Relaxed structures: BaCuGe3

The outermost plane of Cu on both faces of a (100) film of BaCuGe3 was replaced by Ag, Pt or Au. The film has 20 atoms in its cell. They relaxed, at the in-plane lattice that an earlier step gave it.

A (100) film of BaCuGe3, about 9 Å thick (on the ordered crystal's own axes), relaxed in PBEsol:
20
Lattice="10.1069 0 0 0 4.5222 0 0 0 19.7581" pbc="T T F"
Ge 7.595 0 6.466
Ba 5.093 2.261 6.452
Ge 2.454 0 6.596
Ge 9.005 2.261 6.565
Cu 1.357 2.261 6.738
Ge 4.028 0 8.689
Ge 7.58 2.261 8.737
Ba 0.002 0 8.825
Cu 6.521 0 8.757
Ge 2.589 2.261 8.77
Ba 5.056 2.261 10.933
Ge 2.527 0 11.021
Ge 7.642 0 10.988
Cu 1.468 2.261 11.001
Ge 9.081 2.261 11.069
Cu 6.411 0 13.02
Ge 3.951 0 13.193
Ge 7.508 2.261 13.162
Ba 0.039 0 13.306
Ge 2.541 2.261 13.292

A (100) film of BaCuGe3, about 9 Å thick (on the ordered crystal's own axes), with Ag for the outermost Cu, relaxed in PBEsol:
20
Lattice="10.1069 0 0 0 4.5222 0 0 0 19.8977" pbc="T T F"
Ge 7.509 0 6.54
Ba 5.126 2.261 6.525
Ge 2.632 0 6.641
Ag 1.33 2.261 6.624
Ge 8.849 2.261 6.601
Ba 0.013 0 8.825
Ge 4.06 0 8.785
Ge 7.561 2.261 8.835
Cu 6.517 0 8.86
Ge 2.627 2.261 8.864
Ge 7.681 0 11.034
Cu 1.464 2.261 11.038
Ge 2.507 0 11.063
Ba 5.066 2.261 11.072
Ge 9.114 2.261 11.113
Ge 3.795 0 13.297
Ag 6.384 0 13.274
Ge 7.685 2.261 13.257
Ba 0.073 0 13.373
Ge 2.456 2.261 13.357

A (100) film of BaCuGe3, about 9 Å thick (on the ordered crystal's own axes), with Pt for the outermost Cu, relaxed in PBEsol:
20
Lattice="10.1069 0 0 0 4.5222 0 0 0 19.8977" pbc="T T F"
Ge 2.455 0 6.5
Ba 5.042 2.261 6.494
Ge 7.581 0 6.552
Ge 9.026 2.261 6.571
Pt 1.388 2.261 6.765
Ge 4.003 0 8.73
Cu 6.513 0 8.813
Ge 7.594 2.261 8.764
Ba 0.021 0 8.89
Ge 2.603 2.261 8.874
Ge 7.656 0 11.023
Ba 5.074 2.261 11.008
Ge 2.541 0 11.133
Cu 1.459 2.261 11.084
Ge 9.057 2.261 11.167
Pt 6.441 0 13.133
Ge 3.972 0 13.326
Ge 2.527 2.261 13.346
Ba 10.095 0 13.404
Ge 7.509 2.261 13.398

A (100) film of BaCuGe3, about 9 Å thick (on the ordered crystal's own axes), with Au for the outermost Cu, relaxed in PBEsol:
20
Lattice="10.1069 0 0 0 4.5222 0 0 0 19.8977" pbc="T T F"
Ge 2.547 0 6.542
Ge 7.551 0 6.533
Ba 5.08 2.261 6.52
Ge 8.921 2.261 6.558
Au 1.371 2.261 6.695
Ge 4.023 0 8.761
Cu 6.504 0 8.821
Ge 7.569 2.261 8.787
Ba 0.028 0 8.851
Ge 2.63 2.261 8.915
Ge 7.683 0 10.983
Ba 5.081 2.261 11.047
Ge 2.516 0 11.111
Cu 1.451 2.261 11.076
Ge 9.077 2.261 11.137
Au 6.425 0 13.203
Ge 3.868 0 13.34
Ba 0.026 0 13.378
Ge 2.497 2.261 13.365
Ge 7.601 2.261 13.356
